Computed properties of YNi2C2 (Fddd)

YNi2C2 was modelled from YIr2B2 (Fddd) by replacing Ir by Ni, then replacing B by C.

Method
r2SCAN: meta-GGA DFT (our DFT code), gave the structure
HSE06: hybrid DFT (our DFT code), relaxed for itself
PBEsol: plane-wave DFT (our DFT code), relaxed for itself
BEEF-vdW: plane-wave DFT (VASP), relaxed for itself

Computing times, on virtual CPUs of a shared AMD EPYC server
Method | k-points | One run
r2SCAN (our DFT code) | 8×8×8 | 83 s on 1 CPU
r2SCAN (VASP) | 8×8×8 | not given
PBEsol (our DFT code) | 8×8×8 | 49 s on 1 CPU
BEEF-vdW (VASP) | 8×8×8 | not given
r2SCAN (our DFT code, second run) | 8×8×8 | 51 s on 1 CPU
HSE06 (our DFT code) | 8×8×8 | 2 min on 8 CPUs
PBEsol+DMFT (w2dynamics) | 8×8×8 | not given
One run is the wall time to compute the 10-atom cell from scratch, at fixed geometry with those k-points, plus any analysis of its bands, orbitals and charges, which differs between methods. DMFT's k-points and times are for primitive cells, which can have fewer atoms, and one run covers its bands and all the iterations of its loop.

The properties listed below are for a state with no moment on Ni. The formation energy's elemental references include diamond-cubic C. HSE06 tends to make a metal's bands too wide and its moments too large, so a GGA is often nearer to measurement. BEEF-vdW is a GGA with nonlocal correlation for dispersion forces, fitted with surface chemistry in mind. The density of states is a broadened average over interpolated bands, and can be 20% or more from the value at the Fermi level itself.

Structure
The crystal is orthorhombic (Fddd). Its primitive cell in POSCAR format:
YNi2C2
1.0
0 4.383 4.3393
3.0005 0 4.3393
3.0005 4.383 0
C Y Ni
4 2 4
Direct
0.0604 0.4396 0.0604
0.1896 0.8104 0.1896
0.4396 0.0604 0.4396
0.8104 0.1896 0.8104
0.75 0.75 0.75
0.5 0.5 0.5
0.1132 0.1132 0.3868
0.1368 0.1368 0.8632
0.3868 0.3868 0.1132
0.8632 0.8632 0.1368

Properties
Method | Formation energy (eV/atom) | Volume per atom (Å³) | Density of states at E_F (states/eV per atom) | Highest phonon at Γ (cm⁻¹)
r2SCAN | −0.094 | 11.41 | 0.46 | n/a
HSE06 | 0.078 | 11.34 | 0.33 | n/a
PBEsol | −0.075 | 11.20 | 0.46 | 768
BEEF-vdW | 0.009 | 11.72 | 0.51 | n/a

It has no band gap in r2SCAN. It has none in HSE06 either. The machine-learned potential SevenNet-l3i5 has no result, as it relaxes the parent to another structure. Dynamical mean-field theory (PBEsol+DMFT in w2dynamics; U = 8.5 eV and J = 0.93 eV on Ni d) describes the paramagnet at 600 K. Such results depend on U and J. The paramagnet is a Fermi liquid. It has a mass enhancement of 1.1 and no large unscreened d moment.

Stability
At 0 K, PBEsol finds it unstable against strain, though HSE06 finds no imaginary vibration at the zone centre.